Relaxed structures: TiO2

In TiO2, a fraction x of the Ti atoms was replaced by Ge. Every composition used one cell of 12 atoms with 4 of these sites, and the atoms and the lattice relaxed.

Ti3GeO8 (C222), relaxed in LDA (ABINIT):
{"group": "C222", "cell": {"a": 5.241, "b": 9.496, "c": 5.24}, "sites": [["Ge", "2c", 0, 0.5, 0.5], ["O", "4g", 0, 0.2044, 0], ["O", "4h", 0, 0.3005, 0.5], ["O", "8l", 0.2478, 0.4588, 0.2539], ["Ti", "2a", 0, 0, 0], ["Ti", "4k", 0.25, 0.25, 0.2497]]}

TiGeO4 (I-4m2), relaxed in LDA (ABINIT):
{"group": "I-4m2", "cell": {"a": 3.663, "c": 9.596}, "sites": [["Ge", "2c", 0, 0.5, 0.25], ["O", "4e", 0, 0, 0.2927], ["O", "4f", 0, 0.5, 0.054], ["Ti", "2b", 0, 0, 0.5]]}

TiGe3O8 (C222), relaxed in LDA (ABINIT):
{"group": "C222", "cell": {"a": 5.208, "b": 9.249, "c": 5.207}, "sites": [["Ge", "2b", 0, 0.5, 0], ["Ge", "4k", 0.25, 0.25, 0.248], ["O", "4g", 0, 0.2942, 0], ["O", "4h", 0, 0.2098, 0.5], ["O", "8l", 0.2483, 0.4524, 0.2465], ["Ti", "2d", 0, 0, 0.5]]}

GeO2 (started in Fddd), relaxed in LDA (ABINIT):
{"group": "I4_1/amd", "origin": 2, "cell": {"a": 3.68, "c": 9.025}, "sites": [["Ge", "4b", 0, 0.25, 0.375], ["O", "8e", 0, 0.25, 0.1686]]}
